Monoclinic In5Al3P4As4 from first principles

The starting structure is that of In2PAs (R3m), with 3/8 of the In replaced by Al in one ordered arrangement.

How was it computed?
Structure relaxed by PBEsol in our DFT code. Also run on that structure: the hybrid HSE06 (VASP). Relaxed separately: the machine-learned potential SevenNet-l3i5+D3(BJ).

Computing times, on virtual CPUs of a shared Intel Xeon (Granite Rapids) server
Method | k-points | One run
PBEsol (our DFT code) | 6×3×2 | 4.4 min on 1 CPU
r2SCAN (our DFT code) | 6×3×2 | 3 min on 1 CPU
HSE06 (VASP) | 4×2×1 | not given
SevenNet-l3i5+D3(BJ) | n/a | under 1 s on 1 CPU
One run is the wall time to compute the 16-atom cell from scratch, at fixed geometry with those k-points, plus any analysis of its bands, orbitals and charges, which differs between methods.

The formation energy's elemental references include orthorhombic P.

Where are the atoms?
The crystal is monoclinic (Cm). Its primitive cell in fractional coordinates:
a, b, c = 4.115, 9.188, 10.906 Å; α, β, γ = 85.37°, 100.87°, 102.94°
Al 0.2507 0.7463 0.7551
Al 0.9989 0.0085 0.9892
Al 0.6234 0.3685 0.8784
P 0.8389 0.8847 0.7932
P 0.3475 0.416 0.2789
P 0.104 0.6625 0.5456
P 0.5841 0.1521 0.0161
As 0.9735 0.8011 0.1459
As 0.4739 0.2795 0.6683
As 0.2074 0.5193 0.8956
As 0.7231 0.039 0.4071
In 0.7478 0.2574 0.2382
In 0.8744 0.11 0.6388
In 0.3736 0.6305 0.1167
In 0.1251 0.8714 0.3788
In 0.5038 0.5035 0.5042

What does the calculation predict?
Method | Band gap (eV) | Formation energy (eV/atom) | Volume per atom (Å³) | Bulk modulus (GPa)
PBEsol | 0.64 | −0.292 | 24.65 | 67
HSE06 | 1.51 | n/a | n/a | n/a
SevenNet-l3i5+D3(BJ) | n/a | −0.290 | 24.75 | 62

In PBEsol the gap is direct; the valence edge is mainly As p; the conduction edge is mainly In s and P s. r2SCAN in our DFT code disagrees on the formation energy, giving −0.473 eV/atom. The tight-binding model GFN1-xTB has no result, as it failed a test of convergence.

What is known of its stability?
At 0 K, PBEsol finds no imaginary vibration at the zone centre.